Relaxed structures: Si6CGe5

In Si6CGe5, one Ge atom in 20 (site 2 of 5) was replaced by H, As or Sn. All runs used one cell of 48 atoms, in which the atoms and the lattice relaxed.

H substituting for Ge (site 2 of 5) in Si6CGe5 (Pm), 1 in 20, relaxed in r2SCAN:
48
Lattice="6.5217 -7.4744 -0.004 6.5217 7.4744 -0.004 -6.5274 0 9.3014" pbc="T T T"
Ge 6.487 -3.662 2.16
Ge 6.487 -0.075 2.16
Ge -0.093 0.008 2.178
Ge 6.429 3.729 2.174
Ge 3.308 -5.594 2.286
Ge 3.314 -1.869 2.305
Ge 9.772 -1.869 2.278
Ge 3.308 1.857 2.286
Si 1.045 -1.869 2.98
Si 7.561 1.843 2.957
Si 1.039 1.894 2.961
Si 4.403 -3.736 3.197
Si 7.599 -1.869 3.174
Si -2.176 -0.015 3.201
Si 4.403 -0.002 3.197
Si 4.346 3.752 3.197
Ge 0.992 -1.869 5.392
Ge 7.49 1.792 5.369
Ge 0.969 1.945 5.373
Ge 4.454 -3.687 5.56
Ge 4.454 -0.051 5.56
Ge -2.208 -0.011 5.572
Ge 4.314 3.748 5.568
H 1.906 5.606 5.923
Si 2.033 3.943 6.139
Si 2.033 7.269 6.139
Si 2.185 -3.769 6.152
Si 2.185 0.032 6.152
Si -1.129 -1.869 6.54
Si -1.149 1.869 6.546
Si 5.373 1.868 6.542
Si 5.577 -1.869 6.592
Ge 2.155 -3.733 8.495
C -1.141 -1.869 8.481
C 5.401 -1.869 8.514
Ge -4.379 -0.02 8.486
Ge 2.155 -0.004 8.495
C 5.365 1.844 8.473
C -1.157 1.893 8.477
Ge 2.142 3.758 8.482
Si -0.261 -3.721 9.1
Si -0.261 -0.017 9.1
Si 6.257 -0.015 9.107
Si -0.265 3.752 9.111
Si -3.003 -1.869 9.202
Si 3.523 -1.869 9.178
Si -3.011 1.871 9.169
Si 3.511 1.866 9.165

H substituting for Ge (site 2 of 5) in Si6CGe5 (Pm), 1 in 20, relaxed in PBEsol (doubtful: this method may have relaxed the cell to another structure than the given one):
48
Lattice="6.4305 -7.4249 -0.0027 6.4305 7.4249 -0.0027 -6.4343 0 9.2673" pbc="T T T"
Ge 6.421 -3.596 2.151
Ge 9.633 -1.856 2.23
Ge 6.421 -0.117 2.151
Ge -0.128 0.013 2.171
Ge 6.302 3.7 2.169
Ge 3.265 -5.551 2.26
Ge 3.266 -1.856 2.302
Ge 3.265 1.839 2.26
Si 7.443 1.831 2.945
Si 1.012 1.882 2.948
Si 1.008 -1.856 2.977
Si 4.364 -3.714 3.213
Si -2.184 -0.018 3.248
Si 4.364 0.002 3.213
Si 4.246 3.73 3.246
Si 7.529 -1.856 3.317
Ge 7.393 1.835 5.344
Ge 0.962 1.878 5.347
Ge 0.9 -1.856 5.369
Ge 4.473 -3.596 5.565
Ge 4.473 -0.116 5.565
Ge -2.36 0.019 5.618
Ge 4.071 3.693 5.616
H 2.351 5.569 5.804
Si 2.188 -3.702 6.124
Si 8.076 -0.381 6.056
Si 2.188 -0.01 6.124
Si 1.646 4.093 6.059
Si -1.213 -1.856 6.532
Si 5.854 -1.856 6.546
Si -1.146 1.838 6.541
Si 5.284 1.874 6.538
Ge -4.321 -0.012 8.399
Ge 2.11 3.725 8.397
Ge 2.143 -3.697 8.465
C -1.124 -1.856 8.462
Ge 2.143 -0.015 8.465
C -1.102 1.854 8.464
C 5.328 1.858 8.462
C -1.012 5.569 8.454
Si -0.258 -3.681 9.058
Si 3.56 -1.856 9.099
Si -0.258 -0.031 9.058
Si 6.18 0.003 9.077
Si -2.948 1.844 9.118
Si 3.483 1.868 9.115
Si -0.251 3.71 9.08
Si -2.972 -1.856 9.164

As substituting for Ge (site 2 of 5) in Si6CGe5 (Pm), 1 in 20, relaxed in r2SCAN:
48
Lattice="6.5448 -7.6082 -0.0084 6.5448 7.6082 -0.0084 -6.5566 0 9.2517" pbc="T T T"
Ge -0.059 -0.003 2.149
Ge 6.486 3.807 2.141
Ge 6.482 -3.813 2.154
Ge 6.482 0.009 2.154
Ge 3.335 -5.702 2.292
Ge 3.332 -1.902 2.299
Ge 3.335 1.897 2.292
Ge 3.361 5.706 2.301
Si 7.616 -1.902 2.922
Si 1.055 -1.902 2.967
Si 1.061 1.895 2.962
Si 7.606 1.909 2.954
Si 4.396 -3.801 3.188
Si -2.141 0.01 3.193
Si 4.396 -0.003 3.188
Si 4.404 3.794 3.185
Ge 1.012 -1.902 5.384
As 7.556 -1.902 5.383
Ge 0.995 1.893 5.377
Ge 7.539 1.911 5.368
Ge 4.42 3.818 5.549
Ge 4.429 -3.821 5.551
Ge -2.124 -0.014 5.558
Ge 4.429 0.017 5.551
Si 2.172 -7.583 6.143
Si 2.175 -3.802 6.134
Si 2.175 -0.002 6.134
Si 2.172 3.779 6.143
Si -1.102 -1.902 6.531
Si 5.389 -1.902 6.529
Si -1.115 1.89 6.535
Si 5.43 1.914 6.527
C 5.42 -1.902 8.446
Ge 2.184 -3.804 8.479
C -1.13 -1.902 8.464
Ge -4.369 -0.008 8.498
Ge 2.184 0 8.479
C -1.133 1.902 8.465
C 5.412 1.902 8.456
Ge 2.176 3.812 8.489
Si -0.261 -3.787 9.028
Si -0.261 -0.017 9.028
Si 6.272 0.012 9.016
Si -0.273 3.792 9.025
Si -2.999 -1.902 9.144
Si 3.537 -1.902 9.125
Si -3.003 1.903 9.135
Si 3.542 1.901 9.126

As substituting for Ge (site 2 of 5) in Si6CGe5 (Pm), 1 in 20, relaxed in PBEsol:
48
Lattice="6.5294 -7.5909 -0.0113 6.5294 7.5909 -0.0113 -6.5454 0 9.2422" pbc="T T T"
Ge 6.46 -3.805 2.136
Ge -0.065 -0.003 2.132
Ge 6.46 0.009 2.136
Ge 6.464 3.799 2.121
Ge 3.33 -5.688 2.285
Ge 3.326 -1.898 2.294
Ge 3.33 1.892 2.285
Ge 3.357 5.693 2.295
Si 7.596 -1.898 2.907
Si 1.056 1.89 2.947
Si 7.585 1.906 2.936
Si 1.05 -1.898 2.953
Si 4.387 -3.793 3.192
Si -2.134 0.011 3.199
Si 4.387 -0.003 3.192
Si 4.395 3.785 3.187
Ge 7.512 1.909 5.348
Ge 1.003 -1.898 5.368
As 7.53 -1.898 5.364
Ge 0.983 1.886 5.359
Ge 4.41 3.812 5.548
Ge 4.424 -3.815 5.553
Ge -2.119 -0.016 5.56
Ge 4.424 0.02 5.553
Si 2.159 -7.565 6.133
Si 2.167 -3.794 6.125
Si 2.167 -0.001 6.125
Si 2.159 3.77 6.133
Si -1.096 -1.898 6.535
Si 5.378 -1.898 6.527
Si -1.111 1.88 6.54
Si 5.418 1.915 6.529
C 5.412 -1.898 8.44
Ge 2.171 -3.797 8.475
C -1.122 -1.898 8.46
Ge -4.37 -0.01 8.497
Ge 2.171 0.001 8.475
C -1.124 1.889 8.463
C 5.405 1.906 8.451
Ge 2.16 3.805 8.486
Si -0.281 -3.781 9.005
Si -0.281 -0.015 9.005
Si 6.235 0.01 8.988
Si -0.294 3.785 9
Si -2.983 -1.898 9.132
Si 3.536 -1.898 9.108
Si -2.989 1.895 9.12
Si 3.541 1.9 9.109

Sn substituting for Ge (site 2 of 5) in Si6CGe5 (Pm), 1 in 20, relaxed in r2SCAN:
48
Lattice="6.5828 -7.6135 0.0001 6.5828 7.6135 0.0001 -6.5827 0 9.2979" pbc="T T T"
Ge 6.509 -3.832 2.153
Ge -0.056 0 2.186
Ge 6.509 0.025 2.153
Ge 6.526 3.806 2.187
Ge 3.366 -5.713 2.324
Ge 3.357 -1.903 2.307
Ge 3.366 1.907 2.324
Ge 3.382 5.71 2.299
Si 7.662 -1.903 2.821
Si 1.074 -1.903 2.994
Si 1.079 1.904 2.993
Si 7.662 1.903 2.993
Si 4.426 -3.8 3.215
Si -2.151 0.001 3.223
Si 4.426 -0.007 3.215
Si 4.432 3.806 3.223
Ge 1.011 -1.903 5.42
Sn 7.603 -1.903 5.372
Ge 1.017 1.89 5.419
Ge 7.6 1.917 5.419
Ge 4.409 -3.81 5.592
Ge -2.096 0.017 5.596
Ge 4.409 0.003 5.592
Ge 4.487 3.79 5.596
Si 2.253 -7.513 6.203
Si 2.158 -3.801 6.169
Si 2.158 -0.006 6.169
Si 2.253 3.706 6.203
Si -1.112 -1.903 6.558
Si 5.375 -1.903 6.595
Si -1.102 1.929 6.552
Si 5.481 1.877 6.552
Ge 2.207 -3.808 8.524
C -1.144 -1.903 8.491
C 5.423 -1.903 8.518
Ge -4.361 0.012 8.544
Ge 2.207 0.001 8.524
C -1.139 1.924 8.489
C 5.444 1.883 8.489
Ge 2.222 3.794 8.544
Si -0.245 -3.838 9.09
Si -0.245 0.031 9.09
Si 6.345 -0.001 9.109
Si -0.238 3.808 9.109
Si -3.008 -1.903 9.187
Si 3.569 -1.903 9.203
Si -3.007 1.915 9.206
Si 3.576 1.892 9.206

Sn substituting for Ge (site 2 of 5) in Si6CGe5 (Pm), 1 in 20, relaxed in PBEsol:
48
Lattice="6.5559 -7.5984 -0.0049 6.5559 7.5984 -0.0049 -6.5629 0 9.2929" pbc="T T T"
Ge 6.474 -3.827 2.122
Ge 6.474 0.028 2.122
Ge -0.064 0 2.163
Ge 6.492 3.799 2.158
Ge 3.356 -5.701 2.316
Ge 3.345 -1.9 2.298
Ge 3.356 1.902 2.316
Ge 3.374 5.699 2.293
Si 7.625 -1.9 2.794
Si 1.064 -1.9 2.98
Si 1.069 1.9 2.978
Si 7.625 1.899 2.973
Si 4.411 -3.79 3.22
Si -2.14 0.001 3.234
Si 4.411 -0.009 3.22
Si 4.416 3.798 3.229
Sn 7.563 -1.9 5.344
Ge 0.997 -1.9 5.401
Ge 1 1.888 5.399
Ge 7.556 1.911 5.394
Ge 4.395 -3.802 5.591
Ge -2.079 0.015 5.602
Ge 4.395 0.003 5.591
Ge 4.476 3.784 5.597
Si 2.24 -7.498 6.203
Si 2.142 -3.794 6.169
Si 2.142 -0.005 6.169
Si 2.24 3.698 6.203
Si -1.105 -1.9 6.575
Si 5.356 -1.9 6.603
Si -1.097 1.928 6.566
Si 5.459 1.871 6.561
Ge 2.182 -3.8 8.527
C -1.131 -1.9 8.497
C 5.41 -1.9 8.517
Ge 2.182 0.001 8.527
C -1.131 1.924 8.492
C 5.425 1.875 8.487
Ge 2.196 3.788 8.547
Ge -4.36 0.011 8.552
Si -0.28 -3.828 9.055
Si -0.28 0.028 9.055
Si 6.285 -0.004 9.072
Si -0.271 3.804 9.077
Si -2.987 -1.9 9.178
Si 3.562 -1.9 9.189
Si -2.987 1.912 9.196
Si 3.569 1.887 9.191
